Relaxed structures: Li2TaO3

The Li and Ta atoms of Li2TaO3 were arranged in different patterns on the sites that they share. All patterns used one cell of 12 atoms with 6 of these sites, and the atoms and the lattice relaxed.

Li2TaO3 (C2/m), C2/m order, relaxed in r2SCAN (VASP):
{"group": "C2/m", "cell": {"a": 5.231, "b": 8.789, "c": 5.239, "beta": 108.04}, "sites": [["Li", "2a", 0, 0, 0], ["Li", "2d", 0, 0.5, 0.5], ["Li", "4g", 0, 0.3434, 0], ["O", "4i", 0.2446, 0.5, 0.2348], ["O", "8j", 0.2367, 0.1739, 0.2729], ["Ta", "4h", 0, 0.15, 0.5]]}

Li2TaO3 (C2/m), C2/m order, relaxed in PBEsol (VASP):
{"group": "C2/m", "cell": {"a": 5.222, "b": 8.777, "c": 5.234, "beta": 108.03}, "sites": [["Li", "2a", 0, 0, 0], ["Li", "2d", 0, 0.5, 0.5], ["Li", "4g", 0, 0.3437, 0], ["O", "4i", 0.2458, 0.5, 0.235], ["O", "8j", 0.2374, 0.1744, 0.273], ["Ta", "4h", 0, 0.1506, 0.5]]}

Li2TaO3 (C2/m), Imm2 order, relaxed in r2SCAN (VASP):
{"group": "C2/m", "cell": {"a": 4.919, "b": 9.549, "c": 2.861, "beta": 125.54}, "sites": [["Li", "4g", 0, 0.3099, 0], ["O", "2d", 0, 0.5, 0.5], ["O", "4h", 0, 0.1613, 0.5], ["Ta", "2a", 0, 0, 0]]}

Li2TaO3 (C2/m), Imm2 order, relaxed in PBEsol (VASP):
{"group": "C2/m", "cell": {"a": 4.925, "b": 9.486, "c": 2.864, "beta": 125.55}, "sites": [["Li", "4g", 0, 0.1879, 0], ["O", "2c", 0, 0, 0.5], ["O", "4h", 0, 0.3392, 0.5], ["Ta", "2b", 0, 0.5, 0]]}

Li2TaO3 (C2/c), unstable to distortion according to a learned potential, relaxed in PBEsol (VASP):
{"group": "C2/c", "cell": {"a": 5.258, "b": 8.699, "c": 5.067, "beta": 111.16}, "sites": [["Li", "4e", 0, 0.2624, 0.75], ["Li", "4e", 0, 0.4204, 0.25], ["O", "4d", 0.25, 0.25, 0.5], ["O", "8f", 0.2427, 0.0814, 0.9997], ["Ta", "4e", 0, 0.0848, 0.25]]}
